Relaxed structures: Cs2TlBr3

In Cs2TlBr3, every Br atom was replaced by Cl or I. Each began in the structure of Cs2TlBr3, and the atoms and the lattice relaxed within its symmetry.

Cs2TlBr3 (Immm), relaxed in HSE06 (VASP):
{"group": "Immm", "cell": {"a": 5.035, "b": 7.174, "c": 15.166}, "sites": [["Br", "2d", 0, 0.5, 0], ["Br", "4j", 0, 0.5, 0.3469], ["Cs", "4i", 0, 0, 0.3319], ["Tl", "2a", 0, 0, 0]]}

Cs2TlBr3 (Immm), relaxed in LDA (SIESTA):
{"group": "Immm", "cell": {"a": 4.816, "b": 6.836, "c": 14.493}, "sites": [["Br", "2d", 0, 0.5, 0], ["Br", "4j", 0, 0.5, 0.3484], ["Cs", "4i", 0, 0, 0.3302], ["Tl", "2a", 0, 0, 0]]}

Cs2TlCl3 (Immm), relaxed in PBEsol (GPAW):
{"group": "Immm", "cell": {"a": 4.718, "b": 6.713, "c": 14.207}, "sites": [["Cl", "2d", 0, 0.5, 0], ["Cl", "4j", 0, 0.5, 0.348], ["Cs", "4i", 0, 0, 0.3315], ["Tl", "2a", 0, 0, 0]]}

Cs2TlCl3 (Immm), relaxed in LDA (SIESTA):
{"group": "Immm", "cell": {"a": 4.632, "b": 6.57, "c": 13.913}, "sites": [["Cl", "2d", 0, 0.5, 0], ["Cl", "4j", 0, 0.5, 0.3474], ["Cs", "4i", 0, 0, 0.3309], ["Tl", "2a", 0, 0, 0]]}

Cs2TlI3 (Immm), relaxed in PBEsol (GPAW):
{"group": "Immm", "cell": {"a": 5.194, "b": 7.397, "c": 15.716}, "sites": [["Cs", "4i", 0, 0, 0.3295], ["I", "2d", 0, 0.5, 0], ["I", "4j", 0, 0.5, 0.351], ["Tl", "2a", 0, 0, 0]]}

Cs2TlI3 (Immm), relaxed in r2SCAN (VASP):
{"group": "Immm", "cell": {"a": 5.305, "b": 7.566, "c": 16.038}, "sites": [["Cs", "4i", 0, 0, 0.3298], ["I", "2d", 0, 0.5, 0], ["I", "4j", 0, 0.5, 0.3498], ["Tl", "2a", 0, 0, 0]]}

Cs2TlI3 (Immm), relaxed in LDA (SIESTA):
{"group": "Immm", "cell": {"a": 5.082, "b": 7.236, "c": 15.405}, "sites": [["Cs", "4i", 0, 0, 0.3288], ["I", "2d", 0, 0.5, 0], ["I", "4j", 0, 0.5, 0.3501], ["Tl", "2a", 0, 0, 0]]}

Cs2TlCl3 (Immm), held on the lattice of Cs2TlBr3, relaxed in HSE06 (VASP):
{"group": "Immm", "cell": {"a": 5.035, "b": 7.173, "c": 15.166}, "sites": [["Cl", "2d", 0, 0.5, 0], ["Cl", "4j", 0, 0.5, 0.3466], ["Cs", "4i", 0, 0, 0.3353], ["Tl", "2a", 0, 0, 0]]}

Cs2TlCl3 (Immm), held on the lattice of Cs2TlBr3, relaxed in PBEsol (GPAW):
{"group": "Immm", "cell": {"a": 4.914, "b": 6.992, "c": 14.817}, "sites": [["Cl", "2d", 0, 0.5, 0], ["Cl", "4j", 0, 0.5, 0.349], ["Cs", "4i", 0, 0, 0.3349], ["Tl", "2a", 0, 0, 0]]}

Cs2TlCl3 (Immm), held on the lattice of Cs2TlBr3, relaxed in r2SCAN (VASP):
{"group": "Immm", "cell": {"a": 5.001, "b": 7.122, "c": 15.071}, "sites": [["Cl", "2d", 0, 0.5, 0], ["Cl", "4j", 0, 0.5, 0.348], ["Cs", "4i", 0, 0, 0.3341], ["Tl", "2a", 0, 0, 0]]}

Cs2TlCl3 (Immm), held on the lattice of Cs2TlBr3, relaxed in LDA (SIESTA):
{"group": "Immm", "cell": {"a": 4.815, "b": 6.836, "c": 14.493}, "sites": [["Cl", "2d", 0, 0.5, 0], ["Cl", "4j", 0, 0.5, 0.3476], ["Cs", "4i", 0, 0, 0.3336], ["Tl", "2a", 0, 0, 0]]}
